Tetragonal BeHgZn2Te4 from first principles

This crystal was derived from MgHgZn2Te4 (I-4; itself made from HgTe by substitution) by replacing Mg by Be.

How was it computed?
Structure relaxed by r2SCAN in our DFT code. Relaxed separately: the hybrid HSE06 (VASP).

Computing times, on virtual CPUs of a shared Intel Xeon server
Method | k-points | One run
r2SCAN (our DFT code) | 5×5×5 | 1.8 min on 1 CPU
mTASK (VASP) | 5×5×5 | not given
DD-r2SCANH (VASP) | 3×3×3 | not given
HSE06 (VASP) | 3×3×3 | not given
One run is the wall time to compute the 8-atom cell from scratch, at fixed geometry with those k-points, plus any analysis of its bands, orbitals and charges, which differs between methods. One run of DD-r2SCANH (VASP) leaves out the run for its permittivity. Semilocal runs correct the energies, forces and stresses of HSE06 (VASP) for a coarse k-mesh, and a single run's time leaves them out.

Spin-orbit coupling is left out of the properties listed below, though the crystal holds Hg and Te. For the thermal conductivity, force constants were fitted to randomly displaced supercells, with k-meshes of their own, for the phonons' Boltzmann equation with three-phonon, four-phonon and isotope scattering. The crystal is perfect, ordered and at its 0 K volume, and conduction and scattering by electrons are left out. With r2SCAN or PBEsol, half of about 90 measured crystals came within a fifth and nine in ten within a factor of 2, not counting the softest and most anharmonic, for which no value is given. A random alloy can conduct several times less than an ordered one, and tens of times less if its masses differ widely. A learned potential lacks long-range dipole forces, and is typically 10 to 25% from DFT. The HSE06 k-mesh is coarse, which can put its gap about 0.05 eV off.

What does the calculation predict?
Property | r2SCAN | HSE06
Band gap (eV) | 1.51 | 1.91
Formation energy (eV/atom) | −0.429 | −0.477
Volume per atom (Å³) | 28.47 | 28.54
Mean lattice thermal conductivity at 300 K (W/(m K)) | 3.20 | n/a

In r2SCAN the gap is direct; the valence edge is mainly Te p; the conduction edge is mainly Hg s, Te s and Zn s. PBEsol in our DFT code disagrees on the formation energy, giving −0.308 eV/atom.

What is known of its stability?
At 0 K, r2SCAN finds no imaginary vibration at the zone centre.

Where are the atoms?
data_BeHgZn2Te4
_symmetry_space_group_name_H-M 'I-4'
_symmetry_Int_Tables_number 82
_cell_length_a 6.105
_cell_length_b 6.105
_cell_length_c 12.22
_cell_angle_alpha 90
_cell_angle_beta 90
_cell_angle_gamma 90
loop_
_atom_site_label
_atom_site_fract_x
_atom_site_fract_y
_atom_site_fract_z
Be1 0.5 0 0.25
Zn1 0 0 0
Zn2 0 0.5 0.25
Te1 0.2507 0.224 0.1356
Hg1 0 0 0.5